Relaxed structures: La2ScAlO6

Hydrostatic pressure was applied to La2ScAlO6. The atoms and the lattice relaxed at each pressure.

La2ScAlO6 (P4/mmm), at 1.5 GPa, relaxed in PBE (VASP):
{"group": "P4/mmm", "cell": {"a": 3.962, "c": 7.786}, "sites": [["Al", "1a", 0, 0, 0], ["La", "2h", 0.5, 0.5, 0.2414], ["O", "2e", 0, 0.5, 0.5], ["O", "2f", 0, 0.5, 0], ["O", "2g", 0, 0, 0.2341], ["Sc", "1b", 0, 0, 0.5]]}

La2ScAlO6 (P4/mmm), at 3 GPa, relaxed in PBE (VASP):
{"group": "P4/mmm", "cell": {"a": 3.951, "c": 7.765}, "sites": [["Al", "1a", 0, 0, 0], ["La", "2h", 0.5, 0.5, 0.2415], ["O", "2e", 0, 0.5, 0.5], ["O", "2f", 0, 0.5, 0], ["O", "2g", 0, 0, 0.2342], ["Sc", "1b", 0, 0, 0.5]]}

La2ScAlO6 (P4/mmm), at 6 GPa, relaxed in PBE (VASP):
{"group": "P4/mmm", "cell": {"a": 3.93, "c": 7.725}, "sites": [["Al", "1a", 0, 0, 0], ["La", "2h", 0.5, 0.5, 0.2418], ["O", "2e", 0, 0.5, 0.5], ["O", "2f", 0, 0.5, 0], ["O", "2g", 0, 0, 0.2343], ["Sc", "1b", 0, 0, 0.5]]}
